Relaxed structures: RhCoNiAl3

Films of RhCoNiAl3 with (11-20) faces were cut to different thicknesses. Each has the bulk's composition, and bare surfaces. The in-plane lattice was held at the bulk's, and all atoms relaxed.

RhCoNiAl3 (P3m1), spin-polarized, relaxed in r2SCAN (doubtful):
{"group": "P3m1", "cell": {"a": 4.111, "c": 5.05}, "sites": [["Al", "1a", 0, 0, 0.5071], ["Al", "1b", "1/3", "2/3", 0.1571], ["Al", "1c", "2/3", "1/3", 0.8354], ["Co", "1a", 0, 0, 0.9986], ["Ni", "1b", "1/3", "2/3", 0.6663], ["Rh", "1c", "2/3", "1/3", 0.3355]]}

The (11-20) surface of RhCoNiAl3 (P3m1), 4.1 Å film, spin-polarized, relaxed in PBEsol:
12
Lattice="5.027 0 0 0 7.0875 0 0 0 15.046" pbc="T T F"
Al 4.199 1.225 6.441
Al 2.513 3.52 6.43
Al 0.829 5.883 6.403
Rh 3.342 5.92 6.53
Ni 1.651 1.186 6.62
Co 0.034 3.528 6.666
Ni 1.651 4.73 8.426
Co 0.034 7.072 8.38
Rh 3.342 2.376 8.516
Al 0.829 2.34 8.643
Al 4.199 4.768 8.605
Al 2.513 7.064 8.616

The (11-20) surface of RhCoNiAl3 (P3m1), 4.1 Å film, spin-polarized, relaxed in r2SCAN (doubtful):
12
Lattice="5.0498 0 0 0 7.1203 0 0 0 15.046" pbc="T T F"
Al 4.211 1.196 6.516
Al 2.53 3.524 6.529
Co 0.033 3.553 6.525
Rh 3.361 5.93 6.458
Al 0.835 5.96 6.471
Ni 1.654 1.198 6.577
Ni 1.654 4.758 8.469
Al 4.211 4.756 8.53
Co 0.033 7.113 8.521
Al 2.53 7.084 8.517
Al 0.835 2.4 8.575
Rh 3.361 2.37 8.588

The (11-20) surface of RhCoNiAl3 (P3m1), 6.1 Å film, spin-polarized, relaxed in PBEsol:
18
Lattice="5.027 0 0 0 7.0875 0 0 0 17.092" pbc="T T F"
Al 4.213 1.208 6.419
Al 2.504 3.519 6.376
Al 0.832 5.903 6.443
Ni 1.652 1.193 6.629
Co 0.029 3.536 6.621
Rh 3.349 5.906 6.568
Co 0.011 0.012 8.546
Al 0.813 2.363 8.546
Rh 3.332 2.374 8.546
Ni 1.672 4.699 8.546
Al 4.233 4.74 8.546
Al 2.485 7.07 8.546
Ni 1.652 1.193 10.463
Co 0.029 3.536 10.471
Rh 3.349 5.906 10.524
Al 0.832 5.903 10.649
Al 4.213 1.208 10.673
Al 2.504 3.519 10.716

The (11-20) surface of RhCoNiAl3 (P3m1), 6.1 Å film, spin-polarized, relaxed in r2SCAN (doubtful):
18
Lattice="5.0498 0 0 0 7.1203 0 0 0 17.092" pbc="T T F"
Al 4.245 1.179 6.432
Al 2.514 3.542 6.438
Al 0.821 5.962 6.439
Ni 1.682 1.196 6.618
Co 0.034 3.562 6.564
Rh 3.343 5.932 6.55
Co 0.013 0.009 8.546
Al 0.841 2.367 8.546
Rh 3.377 2.38 8.546
Ni 1.64 4.715 8.546
Al 4.219 4.768 8.546
Al 2.503 7.095 8.546
Ni 1.682 1.196 10.474
Co 0.034 3.562 10.528
Rh 3.343 5.932 10.542
Al 4.245 1.179 10.66
Al 2.514 3.542 10.654
Al 0.821 5.962 10.653

The (11-20) surface of RhCoNiAl3 (P3m1), 8.2 Å film, spin-polarized, relaxed in PBEsol:
24
Lattice="5.027 0 0 0 7.0875 0 0 0 19.1379" pbc="T T F"
Al 4.208 1.209 6.402
Al 2.511 3.521 6.358
Al 0.837 5.899 6.418
Ni 1.645 1.207 6.625
Co 0.033 3.527 6.633
Rh 3.356 5.904 6.56
Al 4.235 4.732 8.532
Al 2.481 7.078 8.514
Co 0.01 0.011 8.558
Al 0.815 2.364 8.564
Rh 3.334 2.368 8.585
Ni 1.67 4.706 8.573
Ni 1.67 1.162 10.565
Al 4.235 1.189 10.606
Al 2.481 3.534 10.624
Co 0.01 3.555 10.58
Al 0.815 5.908 10.574
Rh 3.334 5.911 10.553
Ni 1.645 4.751 12.513
Co 0.033 7.071 12.505
Rh 3.356 2.36 12.578
Al 0.837 2.355 12.72
Al 4.208 4.752 12.736
Al 2.511 7.064 12.78

The (11-20) surface of RhCoNiAl3 (P3m1), 8.2 Å film, spin-polarized, relaxed in r2SCAN (doubtful):
24
Lattice="5.0498 0 0 0 7.1203 0 0 0 19.1379" pbc="T T F"
Al 4.235 1.185 6.435
Al 2.521 3.538 6.434
Al 0.827 5.963 6.443
Rh 3.351 5.93 6.53
Ni 1.669 1.211 6.61
Co 0.04 3.552 6.56
Al 0.832 2.371 8.547
Al 4.236 4.756 8.506
Al 2.501 7.106 8.508
Co 0.01 0.009 8.56
Rh 3.363 2.376 8.592
Ni 1.664 4.724 8.576
Rh 3.363 5.936 10.546
Ni 1.664 1.163 10.562
Al 4.236 1.196 10.632
Al 2.501 3.546 10.63
Co 0.01 3.569 10.578
Al 0.832 5.932 10.591
Ni 1.669 4.771 12.528
Rh 3.351 2.37 12.608
Co 0.04 7.113 12.578
Al 0.827 2.403 12.695
Al 4.235 4.745 12.702
Al 2.521 7.099 12.704
